InGaS2 (Cm)

InGaS2 was built from InGaSe2 (Cm; itself made from InSe by substitution) by replacing Se by S.

How was it computed?
We optimised the atoms and lattice with plane-wave rev-vdW-DF2 in Quantum ESPRESSO, keeping the symmetry. We then ran the hybrid HSE06+D3(BJ) (VASP) on the result.

Computing times, on virtual CPUs of a shared Intel Xeon server
Method | k-points | One run
rev-vdW-DF2 (Quantum ESPRESSO) | 8×8×6 | 2.4 min on 8 CPUs
MS1 (VASP) | 8×8×6 | not given
r2SCAN+rVV10 (VASP) | 8×8×6 | not given
HSEsol (VASP) | 4×4×4 | not given
HSE06+D3(BJ) (VASP) | 4×4×4 | not given
One run is the wall time to compute the 4-atom cell from scratch, at fixed geometry with those k-points, plus any analysis of its bands, orbitals and charges, which differs between methods.

The formation energy's elemental references include the S8 molecule. A mobility here is the drift mobility that phonons alone allow, with no impurities, defects or alloy disorder; a Hall mobility can be 0.6 to 2 times that. It is from the Boltzmann equation at the rev-vdW-DF2 geometry, with bands fitted to a separate HSE06 run and spin–orbit coupling added. The phonons and couplings are PBEsol's, as the program for them takes no meta-GGA. The phonons are adjusted to match the speeds of sound and zone-centre vibrations of rev-vdW-DF2 (Quantum ESPRESSO), and PBEsol's permittivity is lowered by a rule tuned to measured ones. In tests with r2SCAN the mobility was 0.7 to 1.2 times the highest measured one for the purest crystals (Si, Ge, GaAs and InP). Across 33 crystals this ratio was typically 1.3, as it was with PBEsol, and between 0.8 and 5 in four cases out of five. A change of under about 10% can be numerical. For electrons and holes, two kinds of valley lie so close in energy that HSE06's usual error could change the mobility greatly.

Where are the atoms?
data_InGaS2
_symmetry_space_group_name_H-M 'Cm'
_symmetry_Int_Tables_number 8
_cell_length_a 10.977
_cell_length_b 3.784
_cell_length_c 4.559
_cell_angle_alpha 90
_cell_angle_beta 110.66
_cell_angle_gamma 90
loop_
_atom_site_label
_atom_site_fract_x
_atom_site_fract_y
_atom_site_fract_z
Ga1 0.121 0 0.9538
S1 0.3312 0 0.3393
S2 0.6519 0 0.6679
In1 0.896 0 0.039

What is known of its stability?
At 0 K, rev-vdW-DF2 finds no imaginary vibration at the zone centre.

What does the calculation predict?
Property | rev-vdW-DF2 | HSE06+D3(BJ)
Band gap (eV) | 1.29 | 2.25
Formation energy (eV/atom) | −0.631 | n/a
Volume per atom (Å³) | 22.15 | n/a
Electron mobility at 300 K (mean over directions), in cm²/(V s) | 166 | n/a

In rev-vdW-DF2 the gap is indirect; the valence edge is mainly S p; the conduction edge is mainly S p and Ga s. The machine-learned potential PET-OMAD-S+D3(BJ) disagrees on the volume per atom, giving 19.71 Å³. LDA in the program VASP disagrees on the volume per atom, giving 20.55 Å³.